PbMgO2 (P4mm)

PbMgO2 was built from SnZnO2 (P4mm; itself made from SnO by substitution) by replacing Sn by Pb, then replacing Zn by Mg.

The geometry is from rev-vdW-DF2 (VASP, 520 eV cutoff) under symmetry constraints. Single-point runs followed with the hybrid HSE06@PBE (GPAW).

Computing times, on virtual CPUs of a shared server
Method | k-points | One run
rev-vdW-DF2 (VASP) | 10×10×10 | not given
HSE06@PBE (GPAW) | 6×6×5 | 3.1 min on 4 CPUs
One run is the wall time to compute the 4-atom cell from scratch, at fixed geometry with those k-points, plus any analysis of its bands, orbitals and charges, which differs between methods.

The HSE06@PBE k-mesh misses a band edge, which was reached by a step of 0.16 eV along the rev-vdW-DF2 bands. Spin-orbit coupling is left out of the properties listed below, though the crystal holds Pb.

The crystal is tetragonal (P4mm). Its primitive cell in extended XYZ format, in Å:
4
Lattice="2.8232 0 2.8232 2.8232 0 -2.8232 0 4.3934 0" pbc="T T T"
O 1.412 0.223 1.412
O 1.412 0.223 -1.412
Mg 0 0.559 0
Pb 2.823 3.388 0

Mg has 4 O at 2.02 Å; Pb has 4 O at 2.34 Å.

Property | rev-vdW-DF2 | HSE06@PBE
Band gap (eV) | 1.76 | 2.66
Formation energy (eV/atom) | −1.804 | n/a
Volume per atom (Å³) | 17.51 | n/a
Harmonic-mean electron mass (m_e) | 0.576 | n/a

In rev-vdW-DF2 the gap is indirect; the valence edge is mainly O p; the conduction edge is mainly O p and Pb p.